Crystal record: Pb2LaVO6 (Pmm2)

This crystal was derived from Pb2BiVO6 (Pmm2; itself made from PbTiO3 by substitution) by replacing Bi by La.

The geometry is from PBEsol (VASP, 520 eV cutoff) under symmetry constraints. Single-point runs followed with LAK (VASP). Values from the machine-learned potential MACE-MPA-0 follow a separate relaxation.

Computing times, on virtual CPUs of a shared server
Method | k-points | One run
PBEsol (VASP) | 8×4×6 | 3 min on 4 CPUs
LAK (VASP) | 8×4×6 | 8.9 min on 2 CPUs
MACE-MPA-0 | n/a | under 1 s on 1 CPU
One run is the wall time to compute the 10-atom cell from scratch, at fixed geometry with those k-points, plus any analysis of its bands, orbitals and charges, which differs between methods.

A machine-learned potential finds that this structure, once disturbed, distorts and gains at least 71 meV per atom. Spin-orbit coupling is left out of the properties listed below, though the crystal holds Pb.

data_Pb2LaVO6
_symmetry_space_group_name_H-M 'Pmm2'
_symmetry_Int_Tables_number 25
_cell_length_a 3.894
_cell_length_b 7.582
_cell_length_c 5.564
_cell_angle_alpha 90
_cell_angle_beta 90
_cell_angle_gamma 90
loop_
_atom_site_label
_atom_site_fract_x
_atom_site_fract_y
_atom_site_fract_z
O1 0.5 0.2198 0.5519
O2 0 0 0.5021
O3 0.5 0 0.1337
O4 0 0.5 0.5469
O5 0.5 0.5 0.9441
V1 0.5 0 0.4281
Pb1 0 0.265 0.809
La1 0.5 0.5 0.3428

La has 5 O at 2.22 to 2.42 Å; V has 5 O at 1.64 to 1.99 Å; Pb has 6 O at 2.30 to 2.74 Å.

Property | Method and value
Band gap (eV) | PBEsol gives 1.35, LAK gives 1.67
Formation energy (eV/atom) | PBEsol gives −2.140
Volume per atom (Å³) | PBEsol gives 16.43, MACE-MPA-0 gives 17.47

In PBEsol the gap is nearly direct; the valence edge is mainly O p and Pb s; the conduction edge is mainly V d.

At 0 K, MACE-MPA-0 finds it unstable, with imaginary vibration at the zone centre (down to 253i cm⁻¹).